Relaxed structures from a DFT study of interstitial Pt in MoS2 (P63/mmc)

They can include metastable forms and reference structures, such as a clean host or a free molecule. Learned potentials proposed many of the starting structures, and made any amorphous part.

A periodic cell (Mo18PtS36, charge +2), relaxed in r2SCAN+rVV10:
55
Lattice="9.5196 0 0 4.7598 8.2442 0 0 0 12.4361" pbc="T T T"
Pt 3.166 1.825 0.418
S 1.482 0.856 1.644
S 4.864 0.866 1.645
S 3.183 3.779 1.64
S 4.762 6.412 1.649
S 11.116 6.416 1.644
S 7.935 0.918 1.652
S 6.349 3.665 1.653
S 9.523 3.666 1.651
S 7.936 6.413 1.651
Mo 3.166 1.825 3.169
Mo 6.357 1.831 3.209
Mo 9.497 1.83 3.21
Mo 4.765 4.587 3.207
Mo 7.93 4.579 3.194
Mo 11.094 4.59 3.203
Mo 6.334 7.309 3.209
Mo 9.524 7.311 3.204
Mo 12.69 7.325 3.2
S 1.597 0.924 4.732
S 4.744 0.923 4.732
S 3.171 3.653 4.727
S 7.93 0.914 4.758
S 6.354 3.673 4.755
S 9.517 3.675 4.753
S 4.755 6.414 4.758
S 7.936 6.413 4.753
S 11.112 6.417 4.756
S 3.174 1.83 7.686
S 6.365 1.839 7.691
S 9.502 1.836 7.691
S 4.777 4.587 7.692
S 7.935 4.577 7.715
S 11.092 4.586 7.692
S 6.343 7.304 7.69
S 9.523 7.304 7.689
S 12.693 7.324 7.708
Mo 1.563 0.903 9.215
Mo 4.791 0.901 9.215
Mo 3.177 3.7 9.219
Mo 7.936 0.921 9.255
Mo 6.351 3.666 9.258
Mo 9.525 3.665 9.257
Mo 4.766 6.412 9.255
Mo 7.937 6.42 9.257
Mo 11.107 6.413 9.253
S 3.17 1.83 10.664
S 6.338 1.822 10.799
S 9.521 1.821 10.8
S 4.749 4.583 10.8
S 7.933 4.582 10.812
S 11.111 4.585 10.802
S 6.338 7.337 10.798
S 9.523 7.336 10.8
S 12.69 7.328 10.811

A periodic cell (Mo18PtS36), relaxed in r2SCAN+rVV10:
55
Lattice="9.5196 0 0 4.7598 8.2442 0 0 0 12.4361" pbc="T T T"
Pt 3.153 1.819 0.411
S 1.45 0.842 1.619
S 4.886 0.859 1.622
S 9.518 3.668 1.648
S 3.184 3.801 1.621
S 7.934 6.412 1.647
S 7.931 0.923 1.653
S 6.354 3.67 1.651
S 4.761 6.409 1.652
S 11.11 6.415 1.65
Mo 3.167 1.827 3.155
Mo 6.36 1.842 3.22
Mo 9.497 1.839 3.219
Mo 4.775 4.586 3.218
Mo 7.935 4.582 3.202
Mo 11.092 4.587 3.211
Mo 6.341 7.305 3.216
Mo 9.519 7.31 3.211
Mo 12.69 7.326 3.206
S 1.609 0.929 4.728
S 4.736 0.928 4.727
S 3.172 3.637 4.728
S 7.931 0.911 4.773
S 6.359 3.672 4.768
S 9.517 3.67 4.764
S 4.756 6.413 4.771
S 7.935 6.411 4.763
S 11.109 6.414 4.766
S 3.173 1.832 7.675
S 6.366 1.842 7.686
S 9.499 1.84 7.685
S 4.779 4.59 7.686
S 7.935 4.58 7.712
S 11.088 4.591 7.686
S 6.343 7.305 7.684
S 9.522 7.307 7.685
S 12.693 7.327 7.708
Mo 1.562 0.901 9.207
Mo 4.789 0.902 9.21
Mo 3.176 3.697 9.211
Mo 7.935 0.922 9.256
Mo 6.349 3.665 9.257
Mo 9.526 3.664 9.257
Mo 4.766 6.411 9.256
Mo 7.936 6.419 9.256
Mo 11.105 6.412 9.253
S 3.168 1.829 10.671
S 6.334 1.822 10.801
S 9.531 1.819 10.8
S 4.747 4.574 10.801
S 7.935 4.58 10.817
S 11.118 4.577 10.802
S 6.343 7.341 10.801
S 9.524 7.338 10.802
S 12.692 7.326 10.813

A periodic cell (Mo18PtS36, charge +1, atomic moments summing to 0.9 μB), relaxed in r2SCAN+rVV10:
55
Lattice="9.5196 0 0 4.7598 8.2442 0 0 0 12.4361" pbc="T T T"
Pt 3.164 1.822 0.414
S 1.471 0.852 1.636
S 4.872 0.863 1.636
S 9.521 3.667 1.649
S 3.183 3.787 1.633
S 4.761 6.411 1.649
S 7.935 6.413 1.648
S 11.113 6.416 1.646
S 7.933 0.92 1.651
S 6.35 3.668 1.652
Mo 3.167 1.826 3.163
Mo 6.359 1.836 3.213
Mo 9.497 1.834 3.213
Mo 4.769 4.587 3.211
Mo 7.932 4.58 3.196
Mo 11.093 4.589 3.206
Mo 6.337 7.307 3.211
Mo 9.522 7.31 3.206
Mo 12.69 7.325 3.201
S 1.601 0.925 4.731
S 4.742 0.924 4.73
S 3.171 3.646 4.728
S 7.931 0.912 4.764
S 6.356 3.672 4.759
S 9.517 3.672 4.757
S 4.755 6.413 4.763
S 7.936 6.411 4.757
S 11.111 6.415 4.76
S 3.173 1.831 7.681
S 6.365 1.841 7.688
S 9.501 1.838 7.688
S 4.777 4.589 7.689
S 7.935 4.579 7.713
S 11.09 4.589 7.689
S 6.343 7.305 7.687
S 9.522 7.306 7.687
S 12.693 7.325 7.708
Mo 1.562 0.901 9.212
Mo 4.791 0.901 9.214
Mo 3.176 3.7 9.217
Mo 7.935 0.922 9.257
Mo 6.349 3.666 9.258
Mo 9.526 3.664 9.258
Mo 4.766 6.412 9.256
Mo 7.936 6.419 9.257
Mo 11.106 6.412 9.254
S 3.17 1.829 10.665
S 6.337 1.822 10.801
S 9.525 1.82 10.801
S 4.748 4.579 10.802
S 7.933 4.581 10.815
S 11.115 4.581 10.803
S 6.34 7.338 10.801
S 9.524 7.337 10.802
S 12.691 7.327 10.812

A periodic cell (Mo38PtS76, charge +1, atomic moments summing to 0.9 μB), relaxed in r2SCAN+rVV10:
115
Lattice="-11.1062 -8.2442 0 1.5866 -13.7404 0 -3.1732 -5.4962 12.4361" pbc="T T T"
Pt -7.929 -6.413 0.405
S -8.049 -21.136 1.613
S -9.523 -18.319 1.62
S -6.349 -18.184 1.614
S -7.941 -15.557 1.613
S -4.75 -15.557 1.613
S -1.587 -15.573 1.608
S -9.522 -12.824 1.607
S -6.345 -12.826 1.609
S -3.174 -12.825 1.608
S -0.02 -12.824 1.613
S -11.118 -10.093 1.613
S -7.933 -10.083 1.62
S -4.75 -10.095 1.615
S -1.588 -10.076 1.608
S -6.229 -7.401 1.615
S -3.155 -7.331 1.614
S 0.003 -7.328 1.607
S -4.757 -4.582 1.618
S -1.587 -4.585 1.607
Mo -6.347 -20.152 3.142
Mo -9.546 -20.147 3.181
Mo -7.95 -17.383 3.183
Mo -4.742 -17.385 3.181
Mo -6.345 -14.652 3.167
Mo -3.17 -14.65 3.167
Mo -0.005 -14.657 3.165
Mo -9.52 -14.65 3.167
Mo -11.111 -11.914 3.166
Mo -7.933 -11.912 3.166
Mo -4.756 -11.914 3.17
Mo -1.593 -11.907 3.168
Mo -9.528 -9.185 3.181
Mo -6.337 -9.187 3.184
Mo -3.169 -9.163 3.168
Mo -0.001 -9.158 3.165
Mo -4.735 -6.409 3.182
Mo -1.579 -6.415 3.167
Mo -3.172 -3.665 3.164
S -7.925 -21.063 4.706
S -9.531 -18.314 4.733
S -6.347 -18.331 4.706
S -3.165 -18.316 4.732
S -11.104 -15.573 4.72
S -7.935 -15.558 4.73
S -4.756 -15.559 4.73
S -1.588 -15.574 4.719
S -9.522 -12.824 4.721
S -6.347 -12.827 4.722
S -3.173 -12.826 4.726
S -0.016 -12.827 4.729
S -11.12 -10.086 4.726
S -7.934 -10.089 4.732
S -4.749 -10.088 4.731
S -1.586 -10.076 4.722
S -6.359 -7.324 4.708
S -3.161 -7.335 4.729
S -1.589 -4.584 4.719
S -11.13 -22.872 7.706
S -9.519 -20.143 7.745
S -11.109 -17.414 7.746
S -7.929 -17.414 7.749
S -4.77 -17.403 7.749
S -1.623 -17.397 7.705
S -12.706 -14.693 7.706
S -9.508 -14.693 7.705
S -6.338 -14.661 7.746
S -3.18 -14.649 7.747
S -11.107 -11.908 7.682
S -7.896 -11.901 7.706
S -6.337 -9.156 7.748
S -9.495 -9.132 7.706
S -4.769 -6.418 7.746
S -6.34 -20.145 7.753
S -4.75 -11.907 7.751
S -1.594 -11.899 7.751
S -3.179 -9.17 7.751
Mo -9.521 -23.779 9.22
Mo -12.727 -12.844 9.22
Mo -9.488 -12.845 9.219
Mo -11.112 -21.064 9.294
Mo -7.931 -21.065 9.294
Mo -12.697 -18.318 9.309
Mo -9.521 -18.319 9.305
Mo -6.347 -18.321 9.311
Mo -3.179 -18.32 9.293
Mo -11.108 -15.57 9.278
Mo -7.933 -15.579 9.293
Mo -4.759 -15.575 9.306
Mo -1.584 -15.574 9.278
Mo -6.342 -12.824 9.294
Mo -3.172 -12.824 9.31
Mo -7.938 -10.079 9.279
Mo -4.762 -10.08 9.311
Mo -6.35 -7.33 9.309
Mo -3.177 -7.335 9.294
S -11.106 -11.908 10.665
S -11.09 -22.906 10.821
S -7.95 -22.906 10.821
S -1.573 -17.414 10.82
S -12.696 -14.638 10.821
S -9.52 -14.637 10.82
S -7.949 -11.919 10.821
S -12.689 -20.15 10.864
S -9.521 -20.153 10.856
S -6.351 -20.154 10.865
S -11.107 -17.388 10.856
S -7.935 -17.399 10.863
S -4.755 -17.405 10.864
S -6.349 -14.655 10.856
S -3.16 -14.664 10.856
S -4.763 -11.913 10.865
S -6.362 -9.168 10.858
S -3.178 -9.156 10.866
S -4.758 -6.409 10.857

A periodic cell (Mo38PtS76), relaxed in r2SCAN+rVV10:
115
Lattice="-11.1062 -8.2442 0 1.5866 -13.7404 0 -3.1732 -5.4962 12.4361" pbc="T T T"
Pt -7.927 -6.41 0.4
S -8.06 -21.14 1.592
S -9.524 -18.318 1.614
S -6.35 -18.17 1.591
S -7.942 -15.564 1.61
S -4.751 -15.564 1.609
S -1.583 -15.57 1.603
S -9.521 -12.825 1.603
S -6.347 -12.829 1.605
S -3.174 -12.825 1.602
S -0.014 -12.819 1.609
S -11.11 -10.086 1.609
S -7.933 -10.082 1.613
S -4.758 -10.091 1.61
S -1.591 -10.075 1.605
S -6.217 -7.406 1.589
S -3.163 -7.327 1.609
S 0 -7.329 1.603
S -4.756 -4.579 1.611
S -1.587 -4.582 1.602
Mo -6.347 -20.151 3.128
Mo -9.545 -20.142 3.181
Mo -7.954 -17.388 3.182
Mo -4.739 -17.389 3.179
Mo -9.523 -14.652 3.163
Mo -6.347 -14.657 3.163
Mo -3.17 -14.652 3.162
Mo -0.001 -14.654 3.162
Mo -11.11 -11.912 3.162
Mo -7.934 -11.914 3.162
Mo -4.758 -11.915 3.163
Mo -1.594 -11.908 3.163
Mo -9.523 -9.185 3.18
Mo -6.343 -9.187 3.18
Mo -3.175 -9.162 3.162
Mo -0.006 -9.158 3.162
Mo -4.737 -6.403 3.179
Mo -1.584 -6.413 3.162
Mo -3.169 -3.662 3.16
S -7.916 -21.058 4.698
S -9.534 -18.313 4.731
S -6.346 -18.34 4.699
S -3.161 -18.315 4.729
S -11.108 -15.572 4.716
S -7.937 -15.561 4.727
S -4.756 -15.562 4.726
S -1.585 -15.572 4.714
S -9.522 -12.825 4.715
S -6.347 -12.829 4.716
S -3.174 -12.826 4.719
S -0.014 -12.825 4.727
S -11.116 -10.084 4.724
S -7.933 -10.092 4.729
S -4.752 -10.088 4.727
S -1.591 -10.076 4.716
S -6.364 -7.319 4.698
S -3.164 -7.333 4.725
S -1.588 -4.582 4.715
S -11.135 -22.868 7.712
S -1.628 -17.396 7.712
S -12.706 -14.697 7.713
S -9.506 -14.699 7.711
S -11.107 -11.909 7.677
S -7.89 -11.901 7.711
S -9.491 -9.128 7.71
S -9.519 -20.143 7.758
S -6.338 -20.143 7.766
S -11.109 -17.421 7.761
S -7.928 -17.417 7.764
S -4.773 -17.402 7.765
S -6.337 -14.663 7.759
S -3.185 -14.647 7.761
S -4.747 -11.906 7.766
S -1.595 -11.899 7.766
S -6.331 -9.154 7.76
S -3.177 -9.173 7.767
S -4.77 -6.418 7.759
Mo -9.519 -23.781 9.217
Mo -12.724 -12.843 9.219
Mo -9.488 -12.844 9.217
Mo -11.11 -21.065 9.306
Mo -7.928 -21.065 9.305
Mo -12.695 -18.32 9.326
Mo -9.519 -18.321 9.321
Mo -6.346 -18.322 9.328
Mo -3.179 -18.319 9.305
Mo -11.106 -15.572 9.287
Mo -7.932 -15.579 9.305
Mo -4.759 -15.574 9.322
Mo -1.585 -15.574 9.287
Mo -6.34 -12.824 9.305
Mo -3.171 -12.824 9.326
Mo -7.934 -10.078 9.285
Mo -4.76 -10.079 9.326
Mo -6.348 -7.329 9.323
Mo -3.175 -7.335 9.306
S -11.105 -11.908 10.667
S -11.085 -22.916 10.827
S -7.954 -22.916 10.826
S -1.564 -17.416 10.827
S -12.691 -14.632 10.828
S -9.522 -14.631 10.827
S -7.956 -11.92 10.826
S -12.686 -20.155 10.88
S -9.52 -20.159 10.869
S -6.35 -20.159 10.88
S -11.105 -17.387 10.87
S -7.936 -17.399 10.878
S -4.753 -17.405 10.879
S -6.352 -14.653 10.87
S -3.157 -14.667 10.871
S -4.765 -11.914 10.88
S -6.364 -9.17 10.87
S -3.175 -9.154 10.88
S -4.755 -6.409 10.869

A periodic cell (Mo18PtS36, charge +2), relaxed in HSE06:
55
Lattice="9.5196 0 0 4.7598 8.2442 0 0 0 12.4361" pbc="T T T"
Pt 3.169 1.827 0.426
S 1.487 0.859 1.661
S 4.859 0.866 1.662
S 7.934 0.916 1.667
S 6.346 3.664 1.669
S 9.522 3.666 1.667
S 3.181 3.775 1.659
S 4.76 6.412 1.664
S 7.935 6.413 1.668
S 11.116 6.416 1.659
Mo 3.165 1.824 3.147
Mo 6.355 1.827 3.199
Mo 9.497 1.826 3.199
Mo 4.762 4.588 3.197
Mo 7.928 4.577 3.186
Mo 11.095 4.591 3.194
Mo 6.33 7.31 3.198
Mo 9.525 7.312 3.195
Mo 12.69 7.324 3.194
S 1.598 0.923 4.705
S 4.742 0.922 4.705
S 7.929 0.914 4.732
S 3.17 3.65 4.7
S 6.352 3.671 4.728
S 9.517 3.673 4.725
S 4.755 6.412 4.732
S 7.935 6.411 4.725
S 11.11 6.415 4.731
S 3.174 1.831 7.712
S 6.364 1.839 7.716
S 9.505 1.836 7.716
S 4.776 4.587 7.718
S 7.936 4.579 7.739
S 11.094 4.587 7.717
S 6.344 7.307 7.716
S 9.523 7.306 7.714
S 12.693 7.325 7.732
Mo 1.567 0.906 9.228
Mo 4.79 0.903 9.228
Mo 3.177 3.697 9.232
Mo 7.937 0.923 9.26
Mo 6.351 3.667 9.265
Mo 9.527 3.665 9.264
Mo 4.769 6.413 9.26
Mo 7.938 6.422 9.263
Mo 11.107 6.413 9.258
S 3.172 1.83 10.666
S 6.341 1.822 10.785
S 9.52 1.821 10.785
S 4.751 4.585 10.786
S 7.934 4.583 10.795
S 11.112 4.587 10.788
S 6.338 7.336 10.784
S 9.524 7.335 10.786
S 12.691 7.328 10.793

A periodic cell (Mo18PtS36, charge +1, net moment 1 μB), relaxed in HSE06:
55
Lattice="9.5196 0 0 4.7598 8.2442 0 0 0 12.4361" pbc="T T T"
Pt 3.165 1.824 0.42
S 1.474 0.854 1.655
S 4.868 0.864 1.656
S 7.932 0.919 1.668
S 6.349 3.667 1.67
S 9.52 3.667 1.668
S 3.18 3.784 1.654
S 4.759 6.412 1.667
S 7.934 6.413 1.667
S 11.113 6.416 1.663
Mo 3.166 1.825 3.144
Mo 6.357 1.833 3.207
Mo 9.496 1.831 3.207
Mo 4.766 4.588 3.205
Mo 7.93 4.579 3.193
Mo 11.094 4.59 3.201
Mo 6.334 7.308 3.204
Mo 9.523 7.31 3.201
Mo 12.689 7.325 3.199
S 1.603 0.925 4.706
S 4.739 0.924 4.705
S 7.93 0.912 4.741
S 3.171 3.643 4.704
S 6.355 3.67 4.736
S 9.516 3.671 4.733
S 4.755 6.412 4.74
S 7.935 6.409 4.732
S 11.11 6.414 4.738
S 3.174 1.832 7.705
S 6.366 1.841 7.711
S 9.502 1.838 7.711
S 4.777 4.59 7.712
S 7.936 4.58 7.736
S 11.092 4.59 7.711
S 6.343 7.307 7.71
S 9.523 7.308 7.71
S 12.693 7.326 7.731
Mo 1.566 0.904 9.221
Mo 4.79 0.903 9.222
Mo 3.177 3.697 9.224
Mo 7.937 0.924 9.259
Mo 6.349 3.666 9.261
Mo 9.528 3.665 9.261
Mo 4.768 6.412 9.258
Mo 7.937 6.421 9.26
Mo 11.105 6.412 9.256
S 3.171 1.83 10.666
S 6.339 1.822 10.784
S 9.526 1.821 10.784
S 4.75 4.58 10.785
S 7.935 4.582 10.795
S 11.115 4.582 10.786
S 6.341 7.338 10.784
S 9.525 7.336 10.785
S 12.692 7.327 10.792

A periodic cell (Mo18PtS36), relaxed in HSE06:
55
Lattice="9.5196 0 0 4.7598 8.2442 0 0 0 12.4361" pbc="T T T"
Pt 3.155 1.818 0.419
S 1.45 0.841 1.636
S 4.885 0.857 1.64
S 3.182 3.8 1.639
S 7.93 0.921 1.674
S 6.353 3.669 1.674
S 9.517 3.667 1.671
S 4.759 6.408 1.673
S 7.933 6.411 1.669
S 11.109 6.414 1.672
Mo 3.166 1.825 3.134
Mo 6.358 1.84 3.218
Mo 9.496 1.837 3.217
Mo 4.772 4.585 3.217
Mo 7.934 4.581 3.204
Mo 11.092 4.586 3.21
Mo 6.339 7.305 3.214
Mo 9.519 7.31 3.21
Mo 12.689 7.325 3.207
S 1.612 0.931 4.703
S 4.73 0.931 4.703
S 3.172 3.631 4.703
S 6.358 3.672 4.747
S 9.516 3.669 4.743
S 7.934 6.41 4.742
S 11.107 6.412 4.746
S 7.93 0.912 4.752
S 4.756 6.412 4.75
S 3.174 1.833 7.696
S 6.366 1.842 7.707
S 9.501 1.839 7.706
S 4.779 4.59 7.708
S 7.936 4.581 7.733
S 11.091 4.591 7.707
S 6.343 7.308 7.706
S 9.522 7.309 7.706
S 12.693 7.327 7.729
Mo 1.569 0.905 9.212
Mo 4.786 0.906 9.215
Mo 3.177 3.693 9.216
Mo 7.937 0.924 9.256
Mo 6.349 3.666 9.257
Mo 9.529 3.664 9.257
Mo 4.769 6.412 9.255
Mo 7.937 6.422 9.256
Mo 11.104 6.412 9.253
S 3.17 1.829 10.675
S 6.336 1.822 10.781
S 9.531 1.82 10.78
S 4.748 4.575 10.781
S 7.936 4.581 10.792
S 11.119 4.577 10.781
S 6.343 7.342 10.78
S 9.524 7.34 10.781
S 12.692 7.326 10.789

A periodic cell (Mo18PtS36, charge +2), relaxed in DD-RSH-CAM:
55
Lattice="9.5196 0 0 4.7598 8.2442 0 0 0 12.4361" pbc="T T T"
Pt 3.168 1.827 0.419
S 1.484 0.857 1.665
S 4.862 0.865 1.666
S 7.934 0.916 1.67
S 6.348 3.664 1.673
S 9.522 3.666 1.671
S 3.181 3.778 1.662
S 4.76 6.412 1.667
S 7.935 6.413 1.672
S 11.115 6.416 1.662
Mo 3.165 1.824 3.148
Mo 6.355 1.828 3.203
Mo 9.496 1.827 3.203
Mo 4.762 4.587 3.201
Mo 7.928 4.578 3.19
Mo 11.095 4.591 3.197
Mo 6.33 7.31 3.202
Mo 9.525 7.311 3.198
Mo 12.689 7.324 3.197
S 1.599 0.924 4.706
S 4.741 0.923 4.706
S 7.929 0.914 4.735
S 3.17 3.649 4.701
S 6.353 3.671 4.731
S 9.517 3.673 4.728
S 4.755 6.413 4.734
S 7.935 6.411 4.728
S 11.11 6.416 4.734
S 3.174 1.831 7.708
S 6.365 1.839 7.715
S 9.504 1.836 7.715
S 4.776 4.587 7.716
S 7.936 4.578 7.738
S 11.093 4.587 7.715
S 6.344 7.306 7.714
S 9.523 7.306 7.713
S 12.693 7.325 7.731
Mo 1.567 0.906 9.224
Mo 4.79 0.903 9.224
Mo 3.177 3.697 9.229
Mo 7.937 0.923 9.258
Mo 6.351 3.667 9.263
Mo 9.527 3.666 9.261
Mo 4.768 6.413 9.257
Mo 7.938 6.422 9.261
Mo 11.107 6.414 9.256
S 3.171 1.83 10.658
S 6.341 1.822 10.781
S 9.52 1.821 10.782
S 4.751 4.585 10.783
S 7.934 4.583 10.792
S 11.111 4.587 10.785
S 6.338 7.336 10.78
S 9.524 7.335 10.783
S 12.691 7.328 10.79

A periodic cell (Mo18PtS36, charge +1, net moment 1 μB), relaxed in DD-RSH-CAM:
55
Lattice="9.5196 0 0 4.7598 8.2442 0 0 0 12.4361" pbc="T T T"
Pt 3.165 1.824 0.415
S 1.472 0.853 1.658
S 4.87 0.863 1.659
S 7.932 0.919 1.671
S 6.349 3.667 1.674
S 9.52 3.667 1.672
S 3.181 3.786 1.657
S 4.759 6.412 1.669
S 7.934 6.413 1.671
S 11.113 6.416 1.666
Mo 3.166 1.825 3.145
Mo 6.357 1.833 3.209
Mo 9.495 1.831 3.21
Mo 4.766 4.588 3.208
Mo 7.93 4.579 3.196
Mo 11.094 4.59 3.204
Mo 6.333 7.307 3.208
Mo 9.523 7.31 3.204
Mo 12.689 7.325 3.201
S 1.603 0.926 4.707
S 4.738 0.925 4.706
S 7.93 0.912 4.743
S 3.171 3.642 4.704
S 6.355 3.671 4.738
S 9.516 3.671 4.735
S 4.755 6.412 4.742
S 7.935 6.41 4.734
S 11.11 6.414 4.74
S 3.174 1.832 7.702
S 6.366 1.841 7.71
S 9.502 1.838 7.71
S 4.777 4.59 7.711
S 7.935 4.58 7.735
S 11.091 4.59 7.71
S 6.343 7.306 7.709
S 9.523 7.307 7.708
S 12.693 7.326 7.73
Mo 1.566 0.904 9.217
Mo 4.79 0.903 9.218
Mo 3.177 3.697 9.221
Mo 7.937 0.924 9.257
Mo 6.35 3.666 9.259
Mo 9.528 3.665 9.259
Mo 4.768 6.412 9.257
Mo 7.938 6.422 9.258
Mo 11.106 6.412 9.254
S 3.171 1.829 10.657
S 6.339 1.822 10.781
S 9.526 1.82 10.781
S 4.749 4.58 10.782
S 7.935 4.582 10.792
S 11.115 4.582 10.783
S 6.34 7.338 10.781
S 9.525 7.337 10.782
S 12.691 7.327 10.79

A periodic cell (Mo18PtS36), relaxed in DD-RSH-CAM:
55
Lattice="9.5196 0 0 4.7598 8.2442 0 0 0 12.4361" pbc="T T T"
Pt 3.155 1.818 0.414
S 1.449 0.841 1.641
S 4.886 0.857 1.645
S 3.183 3.801 1.643
S 7.93 0.921 1.677
S 6.353 3.67 1.678
S 9.517 3.667 1.674
S 4.759 6.409 1.676
S 7.934 6.411 1.673
S 11.11 6.414 1.674
Mo 3.166 1.825 3.136
Mo 6.359 1.84 3.221
Mo 9.495 1.836 3.22
Mo 4.772 4.586 3.219
Mo 7.934 4.581 3.207
Mo 11.092 4.587 3.212
Mo 6.337 7.305 3.217
Mo 9.52 7.31 3.212
Mo 12.689 7.325 3.21
S 1.612 0.931 4.705
S 4.731 0.931 4.704
S 3.172 3.631 4.704
S 6.358 3.672 4.749
S 9.516 3.669 4.745
S 7.934 6.411 4.743
S 11.107 6.412 4.748
S 7.93 0.912 4.754
S 4.756 6.412 4.753
S 3.174 1.833 7.693
S 6.366 1.842 7.706
S 9.5 1.839 7.705
S 4.779 4.59 7.706
S 7.936 4.581 7.732
S 11.09 4.591 7.705
S 6.343 7.307 7.704
S 9.522 7.309 7.704
S 12.693 7.327 7.728
Mo 1.568 0.905 9.209
Mo 4.787 0.906 9.212
Mo 3.177 3.694 9.213
Mo 7.937 0.924 9.254
Mo 6.349 3.666 9.255
Mo 9.529 3.664 9.255
Mo 4.769 6.412 9.253
Mo 7.937 6.422 9.254
Mo 11.105 6.412 9.251
S 3.169 1.829 10.666
S 6.335 1.822 10.778
S 9.532 1.819 10.777
S 4.748 4.575 10.778
S 7.936 4.581 10.79
S 11.119 4.577 10.779
S 6.343 7.342 10.778
S 9.524 7.34 10.778
S 12.692 7.326 10.786
